Relaxed structures: KHgSb

The amount of Se in KHgSb was varied, by putting it in place of one Sb atom in cells of 24 and 12 atoms. In each cell the atoms and the lattice relaxed.

Se substituting for Sb in KHgSb (P63/mmc), 12.5% Se, spin-polarized, relaxed in PBEsol (Quantum ESPRESSO) (doubtful):
{"group": "P-6m2", "cell": {"a": 9.625, "c": 9.882}, "sites": [["Hg", "1a", 0, 0, 0], ["Hg", "1d", "1/3", "2/3", 0.5], ["Hg", "3j", 0.0009, 0.5004, 0], ["Hg", "3k", 0.3353, 0.1676, 0.5], ["K", "2i", "2/3", "1/3", 0.2467], ["K", "6n", 0.165, 0.3301, 0.2504], ["Sb", "1c", "1/3", "2/3", 0], ["Sb", "3j", 0.333, 0.1665, 0], ["Sb", "3k", 0.002, 0.501, 0.5], ["Se", "1b", 0, 0, 0.5]]}

Se substituting for Sb in KHgSb (P63/mmc), 25% Se, relaxed in PBEsol (Quantum ESPRESSO) (doubtful):
12
Lattice="4.821 0 0 -2.4105 4.1751 0 0 0 19.2434" pbc="T T T"
K 0 0 0.082
Hg 2.41 1.392 2.479
Sb 0 2.783 2.629
K 0 0 4.997
Se 2.41 1.392 7.216
Hg 0 2.783 7.216
K 0 0 9.436
Sb 0 2.783 11.803
Hg 2.41 1.392 11.954
K 0 0 14.351
Sb 2.41 1.392 16.838
Hg 0 2.783 16.838
